Relaxed structures: SnSi9

One point defect at a time was put into SnSi9: Si vacancy (site 2 of 3); Si interstitial; Sn interstitial. The perfect cell has 30 atoms. Its lattice was held, and the atoms relaxed.

A neutral Si vacancy (site 2 of 3) in SnSi9 (I-4), 30-atom cell, relaxed in r2SCAN (VASP):
29
Lattice="-8.7613 0 0 0 -8.7613 0 4.3806 -4.3806 8.3226" pbc="T T T"
Si -5.236 -7.119 0.037
Sn -8.709 -0.033 0.012
Si -6.94 -3.664 0.123
Si -3.472 -1.828 0.111
Si -3.537 -6.048 1.272
Si 0.001 -4.439 1.41
Si -1.855 -0.888 1.522
Si -6.827 -7.975 1.565
Sn -4.773 -3.649 2.16
Si -2.704 -7.772 2.759
Si 0.921 -6.165 2.81
Si -0.886 -2.674 2.799
Si -6.01 -9.798 2.904
Si 0.919 -10.67 4.124
Si -0.931 -6.917 4.073
Si -2.678 -3.45 4.14
Si -4.349 -8.736 4.2
Si -6.136 -5.208 4.153
Si -3.507 -10.499 5.533
Si -5.175 -6.962 5.527
Si -1.77 -5.239 5.505
Sn -0.015 -8.773 5.604
Si 1.711 -3.579 5.59
Si 3.453 -11.319 6.834
Si -3.34 -6.327 6.922
Si 1.913 -7.799 7.023
Si -0.023 -4.496 6.998
Si -1.871 -9.806 7.079
Si 2.672 -9.634 8.301

A neutral Si vacancy (site 2 of 3) in SnSi9 (I-4), 30-atom cell, relaxed in PBEsol (GPAW):
29
Lattice="-8.7589 0 0 0 -8.7589 0 4.3794 -4.3794 8.3115" pbc="T T T"
Si -5.229 -7.12 0.041
Sn -8.709 -0.034 0.005
Si -6.919 -3.65 0.143
Si -3.509 -1.844 0.138
Si -3.541 -6.025 1.283
Si 0.007 -4.437 1.412
Si -1.861 -0.883 1.514
Si -6.823 -7.987 1.564
Sn -4.778 -3.623 2.134
Si -2.704 -7.76 2.754
Si 0.934 -6.167 2.808
Si -0.894 -2.673 2.795
Si -5.999 -9.827 2.882
Si 0.917 -10.672 4.121
Si -0.924 -6.916 4.072
Si -6.106 -5.199 4.133
Si -2.699 -3.459 4.12
Si -4.352 -8.733 4.187
Si -3.504 -10.494 5.52
Si -5.172 -6.956 5.517
Si -1.772 -5.231 5.495
Sn -0.01 -8.772 5.605
Si 1.708 -3.591 5.582
Si 3.449 -11.314 6.821
Si -3.332 -6.332 6.914
Si 1.913 -7.782 7.02
Si -0.024 -4.505 6.993
Si -1.87 -9.803 7.077
Si 2.672 -9.626 8.292

A neutral Si interstitial in SnSi9 (I-4), 30-atom cell, spin-polarized, relaxed in r2SCAN (VASP):
{"group": "I-4", "cell": {"a": 8.761, "c": 16.645}, "sites": [["Si", "2b", 0, 0, 0.5], ["Si", "2c", 0, 0.5, 0.25], ["Si", "4f", 0, 0.5, 0.5831], ["Si", "8g", 0.0938, 0.3024, 0.1683], ["Si", "8g", 0.0993, 0.3057, 0.8338], ["Si", "8g", 0.1018, 0.3062, 0.4994], ["Si", "8g", 0.1085, 0.7899, 0.0908], ["Si", "8g", 0.1087, 0.7827, 0.7586], ["Si", "8g", 0.1089, 0.7828, 0.4223], ["Sn", "2a", 0, 0, 0], ["Sn", "4e", 0, 0, 0.3269]]}

A neutral Si interstitial in SnSi9 (I-4), 30-atom cell, spin-polarized, relaxed in PBEsol (GPAW):
{"group": "I-4", "cell": {"a": 8.759, "c": 16.623}, "sites": [["Si", "2b", 0, 0, 0.5], ["Si", "2c", 0, 0.5, 0.25], ["Si", "4f", 0, 0.5, 0.5827], ["Si", "8g", 0.0926, 0.3017, 0.1687], ["Si", "8g", 0.0992, 0.3062, 0.8341], ["Si", "8g", 0.1016, 0.3054, 0.4995], ["Si", "8g", 0.1085, 0.782, 0.7587], ["Si", "8g", 0.1093, 0.7901, 0.0905], ["Si", "8g", 0.1094, 0.7818, 0.4212], ["Sn", "2a", 0, 0, 0], ["Sn", "4e", 0, 0, 0.3265]]}

A neutral Sn interstitial in SnSi9 (I-4), 30-atom cell, relaxed in r2SCAN (VASP):
31
Lattice="-8.7613 0 0 0 -8.7613 0 4.3806 -4.3806 8.3226" pbc="T T T"
Si -5.216 -7.125 0.084
Si -1.684 -5.24 0.07
Si -6.969 -3.653 0.112
Si -3.511 -1.696 0.085
Sn 0.141 -0.348 0.46
Si -3.383 -6.298 1.288
Si -5.29 -2.554 1.342
Si 0.041 -4.451 1.457
Si -6.799 -7.85 1.661
Si -1.952 -1.021 1.688
Sn -4.334 -4.442 2.792
Si -0.868 -2.753 2.829
Si -6.031 -9.689 2.873
Si -2.661 -7.88 2.856
Si 0.867 -6.154 2.865
Si 0.902 -10.586 4.056
Si -0.934 -6.939 4.134
Si -4.379 -8.743 4.257
Si -6.223 -5.346 4.328
Si -2.482 -3.535 4.354
Si -3.336 -10.402 5.545
Si 1.558 -3.514 5.516
Sn 0.02 -8.77 5.643
Si -5.256 -7.063 5.669
Si -1.715 -5.339 5.657
Si 2.99 -10.271 6.165
Sn -4.647 -3.89 6.246
Si -3.378 -6.429 6.971
Si -0.016 -4.426 7.011
Si -1.779 -9.787 7.162
Si 1.854 -7.796 7.179

A neutral Sn interstitial in SnSi9 (I-4), 30-atom cell, relaxed in PBEsol (GPAW):
31
Lattice="-8.7589 0 0 0 -8.7589 0 4.3794 -4.3794 8.3115" pbc="T T T"
Si -1.66 -5.276 0.044
Si -5.212 -7.132 0.089
Si -6.965 -3.656 0.116
Si -3.511 -1.695 0.08
Sn 0.15 -0.384 0.491
Si -3.377 -6.288 1.278
Si -5.29 -2.549 1.339
Si 0.037 -4.455 1.446
Si -6.793 -7.845 1.672
Si -1.973 -1.021 1.7
Sn -4.329 -4.435 2.788
Si -0.874 -2.759 2.815
Si -6.02 -9.687 2.88
Si -2.654 -7.86 2.854
Si 0.866 -6.146 2.865
Si 0.894 -10.577 4.04
Si -0.928 -6.932 4.141
Si -4.364 -8.723 4.248
Si -6.221 -5.338 4.32
Si -2.48 -3.53 4.351
Si -3.335 -10.397 5.54
Si 1.554 -3.511 5.508
Sn 0.024 -8.769 5.644
Si -5.265 -7.056 5.663
Si -1.728 -5.334 5.658
Si 2.967 -10.232 6.085
Sn -4.649 -3.891 6.256
Si -3.383 -6.435 6.96
Si -0.02 -4.428 6.997
Si -1.773 -9.791 7.156
Si 1.861 -7.806 7.184
